Trigonal BaCa3Si8 from first principles

This crystal was built from BaSi2 (P4332) by replacing 75% of the Ba by Ca in an ordered pattern.

Method
Our DFT code relaxed the cell in r2SCAN, with our DFT code's soft PAW datasets, plane waves to 500 eV, Gaussian smearing of 0.1 eV. A copy was also relaxed with the hybrid HSE06 (our DFT code), PBEsol (our DFT code) and the machine-learned potential MACE-MPA-0.

Computing times, on virtual CPUs of a shared AMD EPYC server
Method | k-points | One run
r2SCAN (our DFT code) | 5×5×5 | 56 s on 1 CPU
PBEsol (our DFT code) | 5×5×5 | 36 s on 1 CPU
SCAN (GPAW) | 5×5×5 | not given
HSE06 (our DFT code) | 5×5×5 | 85 s on 4 CPUs
HISS (our DFT code) | 5×5×5 | 75 s on 4 CPUs
MACE-MPA-0 | n/a | under 1 s on 1 CPU
One run is the wall time to compute the 12-atom cell from scratch, at fixed geometry with those k-points, plus any analysis of its bands, orbitals and charges, which differs between methods.

Properties
Formation energy (eV/atom): r2SCAN gives −0.382, HSE06 gives −0.329, PBEsol gives −0.384, MACE-MPA-0 gives −0.326
Volume per atom (Å³): r2SCAN gives 22.46, HSE06 gives 22.43, PBEsol gives 21.95, MACE-MPA-0 gives 22.51
Bulk modulus (GPa): HSE06 gives 65, PBEsol gives 64, MACE-MPA-0 gives 62
Shear modulus (GPa): HSE06 gives 30, PBEsol gives 26, MACE-MPA-0 gives 19
Debye temperature from elasticity (K): HSE06 gives 374, PBEsol gives 348, MACE-MPA-0 gives 302

It has no band gap in r2SCAN. It has none in HSE06 either.

Stability
At 0 K, r2SCAN finds no imaginary vibration at the zone centre. Its r2SCAN energy of mixing from BaSi2 and CaSi2 in the P4332 structure is +11 meV/atom.

Structure
data_BaCa3Si8
_symmetry_space_group_name_H-M 'R32'
_symmetry_Int_Tables_number 155
_cell_length_a 9.201
_cell_length_b 9.201
_cell_length_c 11.03
_cell_angle_alpha 90
_cell_angle_beta 90
_cell_angle_gamma 120
loop_
_atom_site_label
_atom_site_fract_x
_atom_site_fract_y
_atom_site_fract_z
Si1 0.3904 0.1179 0.0664
Si2 0 0 0.3072
Ca1 0 0.751 0.5
Ba1 0 0 0